Relaxed structures: K2CuP

One point defect at a time was put into K2CuP: P vacancy; Cu-on-P antisite; P-on-Cu antisite. The perfect cell has 32 atoms. Its lattice was held, and the atoms relaxed.

K2CuP (Cmcm), relaxed in vdW-DF3-opt1 (Quantum ESPRESSO):
{"group": "Cmcm", "cell": {"a": 9.655, "b": 7.282, "c": 5.621}, "sites": [["Cu", "4a", 0, 0, 0], ["K", "8g", 0.1694, 0.3567, 0.75], ["P", "4c", 0, 0.2377, 0.25]]}

A neutral P vacancy in K2CuP (Cmcm), 32-atom cell, spin-polarized, relaxed in r2SCAN (our DFT code):
{"group": "Amm2", "cell": {"a": 9.849, "b": 11.412, "c": 14.813}, "sites": [["Cu", "4d", 0, 0.1221, 0.1255], ["Cu", "4d", 0, 0.1277, 0.6265], ["Cu", "4e", 0.5, 0.1045, 0.3885], ["Cu", "4e", 0.5, 0.1233, 0.8703], ["K", "4c", 0.1679, 0, 0.8022], ["K", "4c", 0.1749, 0, 0.3058], ["K", "4c", 0.329, 0, 0.041], ["K", "4c", 0.3307, 0, 0.5566], ["K", "8f", 0.1675, 0.2481, 0.4478], ["K", "8f", 0.3318, 0.2499, 0.1968], ["P", "2a", 0, 0, 0.0077], ["P", "2a", 0, 0, 0.5127], ["P", "2b", 0.5, 0, 0.7539], ["P", "4d", 0, 0.2465, 0.2417], ["P", "4e", 0.5, 0.2454, 0.9862]]}

A neutral P vacancy in K2CuP (Cmcm), 32-atom cell, spin-polarized, relaxed in PBEsol (our DFT code):
{"group": "Amm2", "cell": {"a": 9.774, "b": 11.296, "c": 14.69}, "sites": [["Cu", "4d", 0, 0.1231, 0.126], ["Cu", "4d", 0, 0.1257, 0.6264], ["Cu", "4e", 0.5, 0.1061, 0.3832], ["Cu", "4e", 0.5, 0.1229, 0.8719], ["K", "4c", 0.1682, 0, 0.8033], ["K", "4c", 0.1722, 0, 0.3057], ["K", "4c", 0.3273, 0, 0.0439], ["K", "4c", 0.33, 0, 0.5548], ["K", "8f", 0.1677, 0.2482, 0.4479], ["K", "8f", 0.3297, 0.2473, 0.6972], ["P", "2a", 0, 0, 0.0076], ["P", "2a", 0, 0, 0.51], ["P", "2b", 0.5, 0, 0.7538], ["P", "4d", 0, 0.2485, 0.2427], ["P", "4e", 0.5, 0.2489, 0.9869]]}

A neutral Cu-on-P antisite in K2CuP (Cmcm), 32-atom cell, relaxed in r2SCAN (our DFT code):
{"group": "Amm2", "cell": {"a": 9.849, "b": 11.412, "c": 14.813}, "sites": [["Cu", "2b", 0.5, 0, 0.2544], ["Cu", "4d", 0, 0.1225, 0.125], ["Cu", "4d", 0, 0.1274, 0.6259], ["Cu", "4e", 0.5, 0.1047, 0.3948], ["Cu", "4e", 0.5, 0.1214, 0.8695], ["K", "4c", 0.1684, 0, 0.8023], ["K", "4c", 0.1743, 0, 0.3044], ["K", "4c", 0.3277, 0, 0.5592], ["K", "4c", 0.331, 0, 0.0431], ["K", "8f", 0.1676, 0.2489, 0.4474], ["K", "8f", 0.3323, 0.2478, 0.1954], ["P", "2a", 0, 0, 0.0076], ["P", "2a", 0, 0, 0.5118], ["P", "2b", 0.5, 0, 0.7524], ["P", "4d", 0, 0.247, 0.241], ["P", "4e", 0.5, 0.2425, 0.9859]]}

A neutral Cu-on-P antisite in K2CuP (Cmcm), 32-atom cell, relaxed in PBEsol (our DFT code):
{"group": "Amm2", "cell": {"a": 9.774, "b": 11.296, "c": 14.69}, "sites": [["Cu", "2b", 0.5, 0, 0.2524], ["Cu", "4d", 0, 0.1227, 0.1252], ["Cu", "4d", 0, 0.1273, 0.626], ["Cu", "4e", 0.5, 0.106, 0.3934], ["Cu", "4e", 0.5, 0.1215, 0.8696], ["K", "4c", 0.1692, 0, 0.8023], ["K", "4c", 0.1744, 0, 0.3044], ["K", "4c", 0.3278, 0, 0.5582], ["K", "4c", 0.3302, 0, 0.0434], ["K", "8f", 0.1683, 0.2491, 0.4478], ["K", "8f", 0.3315, 0.2483, 0.1959], ["P", "2a", 0, 0, 0.0068], ["P", "2a", 0, 0, 0.5106], ["P", "2b", 0.5, 0, 0.7512], ["P", "4d", 0, 0.2472, 0.2423], ["P", "4e", 0.5, 0.2422, 0.9873]]}

A neutral P-on-Cu antisite in K2CuP (Cmcm), 32-atom cell, relaxed in r2SCAN (our DFT code):
32
Lattice="0 7.4064 -5.706 0 7.4064 5.706 9.8495 0 0" pbc="T T T"
P 0.229 6.094 -4.327
K 3.471 6.346 -4.264
K 6.7 6.329 -4.346
Cu 4.963 3.704 -2.848
Cu 0.065 7.481 -2.613
K 8.038 11.993 -1.623
K 1.705 4.795 -1.419
K 8.205 4.827 -1.366
P 4.962 5.413 -1.419
K 3.261 8.494 -1.412
K 6.577 8.456 -1.413
K 1.513 12.265 -1.362
P 4.827 12.798 -1.439
P 9.837 9.21 -1.257
Cu 4.949 3.699 0.006
Cu 4.917 11.1 -0.006
Cu 0.015 7.406 0.082
K 8.23 2.436 1.316
P 4.928 1.979 1.42
P 9.838 5.643 1.417
K 3.237 6.315 1.438
P 4.964 9.397 1.429
K 1.736 10.091 1.421
K 1.627 2.535 1.459
K 6.566 6.335 1.451
K 8.216 10.061 1.468
Cu 4.879 3.688 2.838
Cu 9.847 7.339 2.899
K 6.53 8.481 4.246
K 3.291 8.436 4.285
P 0.111 9.144 4.267
P 9.165 7.243 5.296

A neutral P-on-Cu antisite in K2CuP (Cmcm), 32-atom cell, relaxed in PBEsol (our DFT code):
32
Lattice="0 7.3451 -5.6481 0 7.3451 5.6481 9.7745 0 0" pbc="T T T"
P 0.227 6.037 -4.293
K 6.657 6.275 -4.305
K 3.437 6.288 -4.22
Cu 4.925 3.673 -2.821
Cu 0.061 7.414 -2.581
K 7.98 11.897 -1.596
K 1.702 4.76 -1.401
K 8.138 4.791 -1.352
P 4.927 5.385 -1.405
K 3.229 8.424 -1.397
K 6.534 8.39 -1.399
P 4.799 12.71 -1.424
K 1.516 12.159 -1.348
P 9.762 9.148 -1.239
Cu 4.912 3.668 0.005
Cu 4.881 11.008 -0.006
Cu 0.018 7.345 0.092
K 8.156 2.412 1.3
P 4.886 1.946 1.405
K 1.617 2.511 1.442
P 9.767 5.577 1.409
K 3.209 6.257 1.425
K 6.527 6.277 1.437
P 4.924 9.302 1.413
K 1.728 10.001 1.406
K 8.144 9.971 1.453
Cu 4.846 3.657 2.81
Cu 9.763 7.272 2.881
K 3.249 8.374 4.239
K 6.477 8.415 4.202
P 0.105 9.101 4.214
P 9.097 7.191 5.226

A neutral P-on-Cu antisite in K2CuP (Cmcm), 32-atom cell, relaxed in vdW-DF3-opt1 (Quantum ESPRESSO):
32
Lattice="0 7.2819 -5.6206 0 7.2819 5.6206 9.6545 0 0" pbc="T T T"
P 0.205 5.889 -4.257
K 6.551 6.23 -4.264
K 3.365 6.243 -4.199
Cu 4.866 3.649 -2.806
Cu 0.061 7.317 -2.577
K 7.868 11.784 -1.582
K 1.691 4.698 -1.386
K 8.035 4.73 -1.356
P 4.866 5.375 -1.393
K 3.192 8.341 -1.388
K 6.468 8.312 -1.39
K 1.51 12.04 -1.359
P 4.737 12.644 -1.419
P 9.651 9.078 -1.255
Cu 4.852 3.642 0.011
Cu 4.822 10.924 -0.01
Cu 0.019 7.278 0.092
K 8.05 2.415 1.306
P 4.825 1.905 1.404
K 1.601 2.496 1.439
P 9.649 5.49 1.399
K 3.166 6.229 1.411
K 6.464 6.242 1.433
P 4.87 9.203 1.402
K 1.712 9.939 1.393
K 8.055 9.925 1.44
Cu 4.78 3.636 2.798
Cu 9.653 7.219 2.845
K 3.21 8.302 4.214
K 6.402 8.349 4.178
P 0.11 9.039 4.198
P 8.976 7.115 5.221
